Al3B3Sb4As2 (P3m1)

Al3B3Sb4As2 was derived from Al3B3P4As2 (P3m1; itself made from AlP by substitution) by replacing P by Sb.

How was it computed?
The geometry is from r2SCAN (our DFT code, 500 eV cutoff) under symmetry constraints. Values from the hybrid HSE06 (our DFT code) and PBEsol (our DFT code) follow a separate relaxation.

Computing times, on virtual CPUs of a shared AMD EPYC server
Method | k-points | One run
r2SCAN (our DFT code) | 9×9×2 | 78 s on 1 CPU
r2SCAN (VASP) | 9×9×2 | not given
PBEsol (our DFT code) | 9×9×2 | 43 s on 1 CPU
TASK (VASP) | 9×9×2 | not given
MS2 (VASP) | 9×9×2 | not given
HISS (our DFT code) | 9×9×2 | 3.1 min on 6 CPUs
HSE06 (our DFT code) | 9×9×2 | 1.6 min on 6 CPUs
One run is the wall time to compute the 12-atom cell from scratch, at fixed geometry with those k-points, plus any analysis of its bands, orbitals and charges, which differs between methods.

The hardness isn't simulated, but is estimated as 0.151 times the shear modulus, by Teter's empirical rule. In tests on known covalent crystals, that was typically within 20% of the measured hardness, and at times 50% off. It leaves out the hardening of real samples by alloying, dopants and other defects. HSE06 tends to make a metal's bands too wide and its moments too large, so a GGA is often nearer to measurement.

Where are the atoms?
Trigonal, P3m1 (No. 156), with a = 3.922 Å, c = 19.662 Å
B 1a (0, 0, 0.0194), 1b (1/3, 2/3, 0.1703), 1a (0, 0, 0.4783)
Al 1c (2/3, 1/3, 0.3272), 1b (1/3, 2/3, 0.6518), 1c (2/3, 1/3, 0.8444)
Sb 1b (1/3, 2/3, 0.0550), 1b (1/3, 2/3, 0.5160), 1c (2/3, 1/3, 0.7109), 1a (0, 0, 0.9029)
As 1c (2/3, 1/3, 0.2019), 1a (0, 0, 0.3718)

What does the calculation predict?
Property | Method and value
Formation energy (eV/atom) | r2SCAN gives 0.142, HSE06 gives 0.141, PBEsol gives 0.240
Volume per atom (Å³) | r2SCAN gives 21.83, HSE06 gives 21.61, PBEsol gives 21.45
Bulk modulus (GPa) | r2SCAN gives 75, HSE06 gives 78, PBEsol gives 72
Vickers hardness estimate (GPa) | r2SCAN gives 7.0, HSE06 gives 7.4, PBEsol gives 5.8

It has no band gap in r2SCAN. It has none in HISS or HSE06 either.

What is known of its stability?
At 0 K, PBEsol finds no imaginary vibration at the zone centre. In r2SCAN it is unstable against its elements.